Relaxed structures: Sr2PbGe2

One point defect at a time was put into Sr2PbGe2: Pb vacancy; Ge-on-Pb antisite; O interstitial. The perfect cell has 30 atoms. Its lattice was held, and the atoms relaxed.

Sr2PbGe2 (Cmmm), relaxed in r2SCAN:
{"group": "Cmmm", "cell": {"a": 4.04, "b": 15.39, "c": 4.668}, "sites": [["Ge", "4j", 0, 0.2983, 0.5], ["Pb", "2c", 0, 0.5, 0.5], ["Sr", "4i", 0, 0.1316, 0]]}

Sr2PbGe2 (Cmmm), relaxed in PBEsol:
{"group": "Cmmm", "cell": {"a": 4.028, "b": 15.22, "c": 4.585}, "sites": [["Ge", "4j", 0, 0.2992, 0.5], ["Pb", "2c", 0, 0.5, 0.5], ["Sr", "4i", 0, 0.132, 0]]}

Sr2PbGe2 (Cmmm), relaxed in r2SCAN+rVV10:
{"group": "Cmmm", "cell": {"a": 4.023, "b": 15.296, "c": 4.636}, "sites": [["Ge", "4j", 0, 0.2985, 0.5], ["Pb", "2c", 0, 0.5, 0.5], ["Sr", "4i", 0, 0.131, 0]]}

A neutral Pb vacancy in Sr2PbGe2 (Cmmm), 30-atom cell, relaxed in r2SCAN:
{"group": "Immm", "cell": {"a": 9.336, "b": 12.121, "c": 15.39}, "sites": [["Ge", "4i", 0, 0, 0.2996], ["Ge", "4j", 0, 0.5, 0.2039], ["Ge", "8l", 0, 0.1657, 0.2008], ["Ge", "8l", 0, 0.3327, 0.2991], ["Pb", "2d", 0, 0.5, 0], ["Pb", "4g", 0, 0.1718, 0], ["Pb", "4h", 0, 0.3238, 0.5], ["Sr", "8m", 0.2487, 0.5, 0.37], ["Sr", "16o", 0.2488, 0.1662, 0.3674]]}

A neutral Pb vacancy in Sr2PbGe2 (Cmmm), 30-atom cell, relaxed in PBEsol:
{"group": "Immm", "cell": {"a": 9.17, "b": 12.084, "c": 15.22}, "sites": [["Ge", "4i", 0, 0, 0.2028], ["Ge", "4j", 0, 0.5, 0.2997], ["Ge", "8l", 0, 0.1669, 0.2999], ["Ge", "8l", 0, 0.3338, 0.1996], ["Pb", "2a", 0, 0, 0], ["Pb", "4g", 0, 0.3252, 0], ["Pb", "4h", 0, 0.1738, 0.5], ["Sr", "8m", 0.2499, 0, 0.3698], ["Sr", "16o", 0.2479, 0.3344, 0.3673]]}

A neutral Pb vacancy in Sr2PbGe2 (Cmmm), 30-atom cell, relaxed in r2SCAN+rVV10:
{"group": "Immm", "cell": {"a": 9.272, "b": 12.07, "c": 15.296}, "sites": [["Ge", "4i", 0, 0, 0.2038], ["Ge", "4j", 0, 0.5, 0.3002], ["Ge", "8l", 0, 0.1673, 0.2992], ["Ge", "8l", 0, 0.3344, 0.2008], ["Pb", "2a", 0, 0, 0], ["Pb", "4g", 0, 0.3285, 0], ["Pb", "4h", 0, 0.1764, 0.5], ["Sr", "8m", 0.2487, 0, 0.3705], ["Sr", "16o", 0.2488, 0.3339, 0.3681]]}

A neutral Ge-on-Pb antisite in Sr2PbGe2 (Cmmm), 30-atom cell, relaxed in r2SCAN:
{"group": "Immm", "cell": {"a": 9.336, "b": 12.121, "c": 15.39}, "sites": [["Ge", "2c", 0, 0, 0.5], ["Ge", "4i", 0, 0, 0.3051], ["Ge", "4j", 0, 0.5, 0.1995], ["Ge", "8l", 0, 0.1675, 0.2046], ["Ge", "8l", 0, 0.3364, 0.2976], ["Pb", "2d", 0, 0.5, 0], ["Pb", "4g", 0, 0.1703, 0], ["Pb", "4h", 0, 0.3528, 0.5], ["Sr", "8m", 0.2436, 0, 0.1335], ["Sr", "16o", 0.2446, 0.1666, 0.372]]}

A neutral Ge-on-Pb antisite in Sr2PbGe2 (Cmmm), 30-atom cell, relaxed in PBEsol:
{"group": "Immm", "cell": {"a": 9.17, "b": 12.084, "c": 15.22}, "sites": [["Ge", "2b", 0, 0.5, 0.5], ["Ge", "4i", 0, 0, 0.1987], ["Ge", "4j", 0, 0.5, 0.3071], ["Ge", "8l", 0, 0.1642, 0.2985], ["Ge", "8l", 0, 0.3335, 0.204], ["Pb", "2a", 0, 0, 0], ["Pb", "4g", 0, 0.3327, 0], ["Pb", "4h", 0, 0.1505, 0.5], ["Sr", "8m", 0.2451, 0.5, 0.1342], ["Sr", "16o", 0.2462, 0.3331, 0.3713]]}

A neutral Ge-on-Pb antisite in Sr2PbGe2 (Cmmm), 30-atom cell, relaxed in r2SCAN+rVV10:
{"group": "Immm", "cell": {"a": 9.272, "b": 12.07, "c": 15.296}, "sites": [["Ge", "2b", 0, 0.5, 0.5], ["Ge", "4i", 0, 0, 0.1993], ["Ge", "4j", 0, 0.5, 0.3052], ["Ge", "8l", 0, 0.1636, 0.2978], ["Ge", "8l", 0, 0.3326, 0.2044], ["Pb", "2a", 0, 0, 0], ["Pb", "4g", 0, 0.3296, 0], ["Pb", "4h", 0, 0.148, 0.5], ["Sr", "8m", 0.2437, 0.5, 0.133], ["Sr", "16o", 0.2448, 0.3334, 0.3725]]}

A neutral O interstitial in Sr2PbGe2 (Cmmm), 30-atom cell, relaxed in r2SCAN:
{"group": "Imm2", "cell": {"a": 12.121, "b": 15.39, "c": 9.336}, "sites": [["Ge", "4d", 0, 0.2005, 0.9165], ["Ge", "4d", 0, 0.2046, 0.4218], ["Ge", "8e", 0.165, 0.2982, 0.9174], ["Ge", "8e", 0.1694, 0.2992, 0.4264], ["O", "2a", 0, 0, 0.2037], ["Pb", "2a", 0, 0, 0.4568], ["Pb", "2a", 0, 0, 0.8803], ["Pb", "4c", 0.1527, 0.5, 0.922], ["Pb", "4c", 0.1696, 0.5, 0.4192], ["Sr", "4d", 0, 0.3661, 0.1749], ["Sr", "4d", 0, 0.3679, 0.6671], ["Sr", "8e", 0.1526, 0.1192, 0.1758], ["Sr", "8e", 0.174, 0.1357, 0.6678]]}

A neutral O interstitial in Sr2PbGe2 (Cmmm), 30-atom cell, relaxed in PBEsol:
{"group": "Imm2", "cell": {"a": 12.084, "b": 15.22, "c": 9.17}, "sites": [["Ge", "4d", 0, 0.2965, 0.9211], ["Ge", "4d", 0, 0.2989, 0.4258], ["Ge", "8e", 0.1665, 0.2005, 0.4279], ["Ge", "8e", 0.1685, 0.1998, 0.9164], ["O", "2b", 0, 0.5, 0.1547], ["Pb", "2b", 0, 0.5, 0.4621], ["Pb", "2b", 0, 0.5, 0.8866], ["Pb", "4c", 0.1592, 0, 0.4209], ["Pb", "4c", 0.1658, 0, 0.9249], ["Sr", "4d", 0, 0.1321, 0.674], ["Sr", "4d", 0, 0.1343, 0.1712], ["Sr", "8e", 0.1522, 0.3803, 0.1702], ["Sr", "8e", 0.1736, 0.364, 0.6741]]}

A neutral O interstitial in Sr2PbGe2 (Cmmm), 30-atom cell, relaxed in r2SCAN+rVV10:
{"group": "Imm2", "cell": {"a": 12.07, "b": 15.296, "c": 9.272}, "sites": [["Ge", "4d", 0, 0.2957, 0.9221], ["Ge", "4d", 0, 0.2995, 0.4275], ["Ge", "8e", 0.1653, 0.2017, 0.4269], ["Ge", "8e", 0.1691, 0.2006, 0.9174], ["O", "2b", 0, 0.5, 0.1425], ["Pb", "2b", 0, 0.5, 0.4631], ["Pb", "2b", 0, 0.5, 0.8873], ["Pb", "4c", 0.1547, 0, 0.4221], ["Pb", "4c", 0.1687, 0, 0.9247], ["Sr", "4d", 0, 0.1316, 0.6763], ["Sr", "4d", 0, 0.1333, 0.1698], ["Sr", "8e", 0.1531, 0.3807, 0.1688], ["Sr", "8e", 0.174, 0.3649, 0.6758]]}
